Computed properties of Pb2Zn3S2Se3 (R3m)

Pb2Zn3S2Se3 was modelled from Cd2Zn3S2Se3 (R3m; itself made from ZnSe by substitution) by replacing Cd by Pb.

Method
Structure relaxed by r2SCAN in our DFT code. Also run on that structure: the hybrid HSE06 (VASP). Relaxed separately: PBEsol (our DFT code).

Computing times, on virtual CPUs of a shared AMD EPYC server
Method | k-points | One run
r2SCAN (our DFT code) | 7×7×7 | 3.1 min on 1 CPU
PBEsol (our DFT code) | 7×7×7 | 1.8 min on 1 CPU
r2SCAN+rVV10 (our DFT code) | 7×7×7 | 2.2 min on 1 CPU
r2SCAN50 (our DFT code) | 4×4×4 | 2.9 min on 8 CPUs
HSE06 (VASP) | 4×4×4 | not given
One run is the wall time to compute the 10-atom cell from scratch, at fixed geometry with those k-points, plus any analysis of its bands, orbitals and charges, which differs between methods. Semilocal runs correct the energies, forces and stresses of r2SCAN50 (our DFT code) and HSE06 (VASP) for a coarse k-mesh, and a single run's time leaves them out.

A machine-learned potential finds that this structure, once disturbed, distorts and gains at least 60 meV per atom. Spin-orbit coupling is left out of the properties listed below, though the crystal holds Pb. The formation energy's elemental references include the S8 molecule. The HSE06 k-mesh is coarse, which can put its gap about 0.05 eV off.

Properties
Band gap (eV): r2SCAN gives 0.93, HSE06 gives 1.31, PBEsol gives 0.59
Formation energy (eV/atom): r2SCAN gives −0.658, PBEsol gives −0.490
Volume per atom (Å³): r2SCAN gives 26.88, PBEsol gives 26.22
Harmonic-mean electron mass (m_e): r2SCAN gives 0.770

In r2SCAN the gap is indirect; the valence edge is mainly Se p and S p; the conduction edge is mainly Pb p and Se p. r2SCAN50 typically makes a semiconductor's gap 2.2 eV too wide. The hybrid r2SCAN50 in our DFT code disagrees on the band gap, giving 3.35 eV.

Stability
At 0 K, r2SCAN finds a vibration that is very soft or unstable.

Structure
The crystal is trigonal (R3m). Its primitive cell in POSCAR format:
Pb2Zn3S2Se3
1.0
0.4819 -3.4418 -2.0065
-0.4819 3.4418 -2.0065
18.928 3.8198 2.0065
S Zn Se Pb
2 3 3 2
Direct
0.6797 0.3399 0.0196
0.5096 0.7548 0.2644
0.993 0.9965 0.9895
0.5935 0.7968 0.3902
0.2136 0.6068 0.8204
0.2861 0.143 0.4291
0.1249 0.5625 0.6874
0.9043 0.9522 0.8565
0.7928 0.3964 0.1891
0.4025 0.2012 0.6037